Relaxed structures: BaSrZrTiO6

In BaSrZrTiO6, every Ti atom was replaced by Sn, Hf or Pb. Each began in the structure of BaSrZrTiO6, and the atoms and the lattice relaxed within its symmetry.

BaSrZrHfO6 (Pmmm), unstable to distortion according to a learned potential, relaxed in PBEsol (VASP):
{"group": "Pmmm", "cell": {"a": 4.142, "b": 5.86, "c": 5.863}, "sites": [["Ba", "1d", 0.5, 0, 0.5], ["Hf", "1a", 0, 0, 0], ["O", "1b", 0.5, 0, 0], ["O", "1h", 0.5, 0.5, 0.5], ["O", "4u", 0, 0.2517, 0.2457], ["Sr", "1f", 0.5, 0.5, 0], ["Zr", "1g", 0, 0.5, 0.5]]}

BaSrZrPbO6 (Pmmm), held on the lattice of BaSrZrTiO6, relaxed in PBEsol (VASP):
{"group": "Pmmm", "cell": {"a": 4.074, "b": 5.713, "c": 5.719}, "sites": [["Ba", "1d", 0.5, 0, 0.5], ["O", "1b", 0.5, 0, 0], ["O", "1h", 0.5, 0.5, 0.5], ["O", "4u", 0, 0.2585, 0.2491], ["Pb", "1a", 0, 0, 0], ["Sr", "1f", 0.5, 0.5, 0], ["Zr", "1g", 0, 0.5, 0.5]]}
